Relaxed structures: La3Ga3Al8

In La3Ga3Al8, one Ga atom in 9 (12-fold site) was replaced by Zn, Ge or Pb. All runs used one cell of 42 atoms, in which the atoms and the lattice relaxed.

La3Ga3Al8 (Immm), relaxed in r2SCAN:
{"group": "Immm", "cell": {"a": 4.468, "b": 10.199, "c": 12.922}, "sites": [["Al", "8l", 0, 0.2701, 0.1402], ["Al", "8l", 0, 0.3696, 0.3347], ["Ga", "2d", 0, 0.5, 0], ["Ga", "4h", 0, 0.2227, 0.5], ["La", "2a", 0, 0, 0], ["La", "4i", 0, 0, 0.3216]]}

La3Ga3Al8 (Immm), relaxed in HSE06:
{"group": "Immm", "cell": {"a": 4.458, "b": 10.217, "c": 12.945}, "sites": [["Al", "8l", 0, 0.2696, 0.1419], ["Al", "8l", 0, 0.3704, 0.3353], ["Ga", "2d", 0, 0.5, 0], ["Ga", "4h", 0, 0.2205, 0.5], ["La", "2a", 0, 0, 0], ["La", "4i", 0, 0, 0.3213]]}

Zn substituting for Ga (12-fold site) in La3Ga3Al8 (Immm), 1 in 9, relaxed in r2SCAN:
{"group": "Immm", "cell": {"a": 10.179, "b": 12.933, "c": 13.383}, "sites": [["Al", "8n", 0.1311, 0.1669, 0], ["Al", "8n", 0.2253, 0.3643, 0], ["Al", "16o", 0.131, 0.1649, 0.3345], ["Al", "16o", 0.2302, 0.3594, 0.3332], ["Ga", "4e", 0.2244, 0.5, 0.5], ["Ga", "4j", 0, 0.5, 0.3328], ["Ga", "8m", 0.2211, 0.5, 0.1672], ["La", "2c", 0, 0, 0.5], ["La", "4h", 0, 0.3224, 0.5], ["La", "4i", 0, 0, 0.1661], ["La", "8l", 0, 0.3204, 0.1677], ["Zn", "2d", 0, 0.5, 0]]}

Zn substituting for Ga (12-fold site) in La3Ga3Al8 (Immm), 1 in 9, relaxed in PBEsol:
{"group": "Immm", "cell": {"a": 10.105, "b": 12.817, "c": 13.283}, "sites": [["Al", "8n", 0.1306, 0.1665, 0], ["Al", "8n", 0.224, 0.3652, 0], ["Al", "16o", 0.1305, 0.1644, 0.3346], ["Al", "16o", 0.2291, 0.3604, 0.3332], ["Ga", "4e", 0.2214, 0.5, 0.5], ["Ga", "4j", 0, 0.5, 0.333], ["Ga", "8m", 0.2178, 0.5, 0.1675], ["La", "2c", 0, 0, 0.5], ["La", "4h", 0, 0.3217, 0.5], ["La", "4i", 0, 0, 0.166], ["La", "8l", 0, 0.3197, 0.1678], ["Zn", "2d", 0, 0.5, 0]]}

Zn substituting for Ga (12-fold site) in La3Ga3Al8 (Immm), 1 in 9, relaxed in HSE06:
{"group": "Immm", "cell": {"a": 10.208, "b": 12.953, "c": 13.354}, "sites": [["Al", "8n", 0.1301, 0.1657, 0], ["Al", "8n", 0.2266, 0.3612, 0], ["Al", "16o", 0.13, 0.1641, 0.3343], ["Al", "16o", 0.2306, 0.3577, 0.3332], ["Ga", "4e", 0.2219, 0.5, 0.5], ["Ga", "4j", 0, 0.5, 0.3328], ["Ga", "8m", 0.2189, 0.5, 0.1667], ["La", "2c", 0, 0, 0.5], ["La", "4h", 0, 0.3221, 0.5], ["La", "4i", 0, 0, 0.1661], ["La", "8l", 0, 0.32, 0.1678], ["Zn", "2d", 0, 0.5, 0]]}

Ge substituting for Ga (12-fold site) in La3Ga3Al8 (Immm), 1 in 9, relaxed in r2SCAN:
{"group": "Immm", "cell": {"a": 10.219, "b": 12.887, "c": 13.425}, "sites": [["Al", "8n", 0.1303, 0.1656, 0], ["Al", "8n", 0.2316, 0.36, 0], ["Al", "16o", 0.1302, 0.1653, 0.3329], ["Al", "16o", 0.2304, 0.3597, 0.3337], ["Ga", "4e", 0.2221, 0.5, 0.5], ["Ga", "4j", 0, 0.5, 0.3337], ["Ga", "8m", 0.2242, 0.5, 0.1687], ["Ge", "2d", 0, 0.5, 0], ["La", "2c", 0, 0, 0.5], ["La", "4h", 0, 0.3213, 0.5], ["La", "4i", 0, 0, 0.166], ["La", "8l", 0, 0.3239, 0.1657]]}

Ge substituting for Ga (12-fold site) in La3Ga3Al8 (Immm), 1 in 9, relaxed in PBEsol:
{"group": "Immm", "cell": {"a": 10.139, "b": 12.775, "c": 13.316}, "sites": [["Al", "8n", 0.1299, 0.1651, 0], ["Al", "8n", 0.2304, 0.3609, 0], ["Al", "16o", 0.1298, 0.1649, 0.3329], ["Al", "16o", 0.229, 0.3609, 0.3337], ["Ga", "4e", 0.2188, 0.5, 0.5], ["Ga", "4j", 0, 0.5, 0.3337], ["Ga", "8m", 0.2207, 0.5, 0.1681], ["Ge", "2d", 0, 0.5, 0], ["La", "2c", 0, 0, 0.5], ["La", "4h", 0, 0.3203, 0.5], ["La", "4i", 0, 0, 0.166], ["La", "8l", 0, 0.3228, 0.1656]]}

Ge substituting for Ga (12-fold site) in La3Ga3Al8 (Immm), 1 in 9, relaxed in HSE06:
{"group": "Immm", "cell": {"a": 10.246, "b": 12.9, "c": 13.388}, "sites": [["Al", "8n", 0.1293, 0.1649, 0.5], ["Al", "8n", 0.2319, 0.3583, 0.5], ["Al", "16o", 0.1293, 0.1645, 0.167], ["Al", "16o", 0.2309, 0.3579, 0.1663], ["Ga", "4f", 0.2199, 0.5, 0], ["Ga", "4j", 0, 0.5, 0.1665], ["Ga", "8m", 0.2214, 0.5, 0.3318], ["Ge", "2b", 0, 0.5, 0.5], ["La", "2a", 0, 0, 0], ["La", "4g", 0, 0.321, 0], ["La", "4i", 0, 0, 0.3341], ["La", "8l", 0, 0.3234, 0.3344]]}

Pb substituting for Ga (12-fold site) in La3Ga3Al8 (Immm), 1 in 9, relaxed in r2SCAN:
{"group": "Immm", "cell": {"a": 10.235, "b": 12.995, "c": 13.486}, "sites": [["Al", "8n", 0.1292, 0.1618, 0.5], ["Al", "8n", 0.238, 0.3487, 0.5], ["Al", "16o", 0.13, 0.1647, 0.1679], ["Al", "16o", 0.2304, 0.3586, 0.1655], ["Ga", "4f", 0.2194, 0.5, 0], ["Ga", "4j", 0, 0.5, 0.167], ["Ga", "8m", 0.2243, 0.5, 0.3284], ["La", "2a", 0, 0, 0], ["La", "4g", 0, 0.3217, 0], ["La", "4i", 0, 0, 0.333], ["La", "8l", 0, 0.3189, 0.331], ["Pb", "2b", 0, 0.5, 0.5]]}

Pb substituting for Ga (12-fold site) in La3Ga3Al8 (Immm), 1 in 9, relaxed in PBEsol:
{"group": "Immm", "cell": {"a": 10.156, "b": 12.87, "c": 13.381}, "sites": [["Al", "8n", 0.129, 0.1616, 0.5], ["Al", "8n", 0.2369, 0.351, 0.5], ["Al", "16o", 0.1296, 0.1645, 0.1681], ["Al", "16o", 0.2289, 0.3602, 0.1657], ["Ga", "4f", 0.2161, 0.5, 0], ["Ga", "4j", 0, 0.5, 0.1671], ["Ga", "8m", 0.2216, 0.5, 0.3297], ["La", "2a", 0, 0, 0], ["La", "4g", 0, 0.3206, 0], ["La", "4i", 0, 0, 0.333], ["La", "8l", 0, 0.3181, 0.3312], ["Pb", "2b", 0, 0.5, 0.5]]}

Pb substituting for Ga (12-fold site) in La3Ga3Al8 (Immm), 1 in 9, relaxed in HSE06:
{"group": "Immm", "cell": {"a": 10.258, "b": 12.994, "c": 13.46}, "sites": [["Al", "8n", 0.1286, 0.162, 0], ["Al", "8n", 0.2376, 0.3494, 0], ["Al", "16o", 0.1292, 0.1642, 0.3322], ["Al", "16o", 0.2309, 0.3574, 0.3343], ["Ga", "4e", 0.2176, 0.5, 0.5], ["Ga", "4j", 0, 0.5, 0.3331], ["Ga", "8m", 0.2221, 0.5, 0.1712], ["La", "2c", 0, 0, 0.5], ["La", "4h", 0, 0.3212, 0.5], ["La", "4i", 0, 0, 0.1668], ["La", "8l", 0, 0.3187, 0.1691], ["Pb", "2d", 0, 0.5, 0]]}
